Computed properties of Zr4InCdC2 (P-6m2)

This crystal was built from Zr4GaSnC2 (P-6m2) by replacing Sn by Cd, then replacing Ga by In.

Method
r2SCAN: meta-GGA DFT (VASP), gave the structure
HSE06: hybrid DFT (VASP), at the r2SCAN geometry
PBEsol: plane-wave DFT (VASP), relaxed for itself
PET-MAD-S 1.6: machine-learned potential, relaxed for itself

Computing times, on virtual CPUs of a shared Intel Xeon server
Method | k-points | One run
r2SCAN (VASP) | 12×12×3 | not given
r2SCAN (GPAW) | 12×12×3 | 2.2 min on 6 CPUs
PBEsol (VASP) | 12×12×3 | not given
LAK (VASP) | 12×12×3 | not given
r2SCAN-L (VASP) | 12×12×3 | not given
HSE06 (VASP) | 10×10×2 | not given
PET-MAD-S 1.6 | n/a | under 1 s on 1 CPU
One run is the wall time to compute the 8-atom cell from scratch, at fixed geometry with those k-points, plus any analysis of its bands, orbitals and charges, which differs between methods. HSE06 (VASP) takes its exact exchange from every second k-point along each axis.

The formation energy's elemental references include diamond-cubic C. HSE06 tends to make a metal's bands too wide and its moments too large, so a GGA is often nearer to measurement. The density of states is a broadened average over interpolated bands, and can be 20% or more from the value at the Fermi level itself.

Structure
data_Zr4InCdC2
_symmetry_space_group_name_H-M 'P-6m2'
_symmetry_Int_Tables_number 187
_cell_length_a 3.349
_cell_length_b 3.349
_cell_length_c 15.173
_cell_angle_alpha 90
_cell_angle_beta 90
_cell_angle_gamma 120
loop_
_atom_site_label
_atom_site_fract_x
_atom_site_fract_y
_atom_site_fract_z
C1 0.3333 0.6667 0.2484
In1 0.6667 0.3333 0
Zr1 0.6667 0.3333 0.3308
Zr2 0 0 0.1665
Cd1 0 0 0.5

Properties
Formation energy (eV/atom): r2SCAN gives −0.765, PBEsol gives −0.690, PET-MAD-S 1.6 gives −0.758
Volume per atom (Å³): r2SCAN gives 18.42, PBEsol gives 17.89, PET-MAD-S 1.6 gives 18.42
Bulk modulus (GPa): PET-MAD-S 1.6 gives 104
Density of states at E_F (states/eV per atom): r2SCAN gives 0.51, HSE06 gives 0.34, PBEsol gives 0.59

It has no band gap in r2SCAN, and the states at the Fermi level are mainly Zr d. It has none in HSE06 either.

Stability
At 0 K, PET-MAD-S 1.6 finds no imaginary vibration in a supercell of 32 atoms.